Orthorhombic Hf2ZrAlN from first principles

Hf2ZrAlN was modelled from Hf3AlN (Cmcm) by replacing 33.3% of the Hf by Zr in an ordered pattern.

r2SCAN: meta-GGA DFT (our DFT code), gave the structure
HSE06: hybrid DFT (our DFT code), relaxed for itself
PBEsol: plane-wave DFT (our DFT code), relaxed for itself

Computing times, on virtual CPUs of a shared AMD EPYC server
Method | k-points | One run
r2SCAN (our DFT code) | 10×10×4 | 3.8 min on 1 CPU
PBEsol (our DFT code) | 10×10×4 | 2.6 min on 1 CPU
MS-PBEl (VASP) | 10×10×4 | not given
HSE06 (our DFT code) | 10×10×4 | 96 s on 12 CPUs
One run is the wall time to compute the 10-atom cell from scratch, at fixed geometry with those k-points, plus any analysis of its bands, orbitals and charges, which differs between methods.

HSE06 tends to make a metal's bands too wide and its moments too large, so a GGA is often nearer to measurement. The density of states is a broadened average over interpolated bands, and can be 20% or more from the value at the Fermi level itself.

Property | Method and value
Formation energy (eV/atom) | r2SCAN gives −1.070, HSE06 gives −1.041, PBEsol gives −1.040
Volume per atom (Å³) | r2SCAN gives 16.92, HSE06 gives 16.91, PBEsol gives 16.61
Bulk modulus (GPa) | r2SCAN gives 156, PBEsol gives 155
Density of states within 0.4 eV of E_F (states/eV per atom) | r2SCAN gives 0.48, HSE06 gives 0.38, PBEsol gives 0.54
Shear modulus (GPa) | r2SCAN gives 104, PBEsol gives 100
Debye temperature from elasticity (K) | r2SCAN gives 422, PBEsol gives 414

It has no band gap in r2SCAN, and the states at the Fermi level are mainly Hf d and Zr d. It has none in HSE06 either.

At 0 K, PBEsol finds no imaginary vibration at the zone centre.

The crystal is orthorhombic (Cmc21). Its primitive cell in extended XYZ format, in Å:
10
Lattice="1.6658 -5.7258 0 1.6658 5.7258 0 0 0 8.8708" pbc="T T T"
N 1.666 -5.68 8.854
N 1.666 5.68 4.419
Al 1.666 2.819 2.222
Al 1.666 -2.819 6.657
Hf 1.666 -5.219 2.218
Hf 1.666 5.219 6.654
Hf 1.666 1.466 8.492
Hf 1.666 -1.466 4.057
Zr 1.666 -1.456 0.39
Zr 1.666 1.456 4.825